Crystal record: Bi2STeCl2 (P3m1)

The starting structure is a calculated one from the Open Quantum Materials Database.

VASP relaxed the cell in HSE06+D3, with PBE PAW potentials (S, Cl, Te_GW, Bi_d), a 450 eV cutoff, Gaussian smearing of 0.02 eV, 25% exact exchange screened at 0.2 1/Å, and energies, forces and stresses corrected to twice the k-points along each axis by r2SCAN's change. A copy was also relaxed with r2SCAN+D3(BJ) (our DFT code) and the machine-learned potential PET-MAD-S 1.6+D3(BJ).

Computing times, on virtual CPUs of a shared AMD EPYC server
Method | k-points | One run
HSE06+D3 (VASP) | 3×3×1 | not given
r2SCAN+D3(BJ) (our DFT code) | 7×7×2 | 27 s on 1 CPU
r2SCAN+D3(BJ)-ATM (our DFT code) | 7×7×2 | 18 s on 1 CPU
MGGAC (VASP) | 7×7×2 | not given
DSH (VASP) | 4×4×1 | not given
PET-MAD-S 1.6+D3(BJ) | n/a | under 1 s on 1 CPU
One run is the wall time to compute the 6-atom cell from scratch, at fixed geometry with those k-points, plus any analysis of its bands, orbitals and charges, which differs between methods. One run of DSH (VASP) leaves out the run for its permittivity. Semilocal runs correct the energies, forces and stresses of HSE06+D3 (VASP) for a coarse k-mesh, and a single run's time leaves them out.

Spin-orbit coupling is left out of the properties listed below, though the crystal holds Bi and Te. The formation energy's elemental references include the S8 molecule. HSE06+D3 (VASP): In tests on layered crystals, this functional mostly had a layer's own lattice within 1%, but put the layers 2 to 3% too far apart. The HSE06+D3 k-mesh is coarse, which can put its gap about 0.1 eV off.

The crystal is trigonal (P3m1). Its primitive cell in POSCAR format:
Bi2STeCl2
1.0
0 2.0677 -3.5813
0 2.0677 3.5813
12.6307 0 0
S Cl Te Bi
1 2 1 2
Direct
0.3333 0.6667 0.1124
0.6667 0.3333 0.3427
0.6667 0.3333 0.8724
0 0 0.6183
0 0 0.008
0.3333 0.6667 0.4767

Method | Band gap (eV) | Formation energy (eV/atom) | Volume per atom (Å³) | Bulk modulus (GPa)
HSE06+D3 | 1.62 | n/a | 31.18 | n/a
r2SCAN+D3(BJ) | 1.27 | −0.748 | 30.55 | n/a
PET-MAD-S 1.6+D3(BJ) | n/a | −0.770 | 30.28 | 24

In HSE06+D3 the gap is indirect.

At 0 K, HSE06+D3 finds no imaginary vibration at the zone centre, though LDA in the program VASP finds a vibration that is very soft or unstable.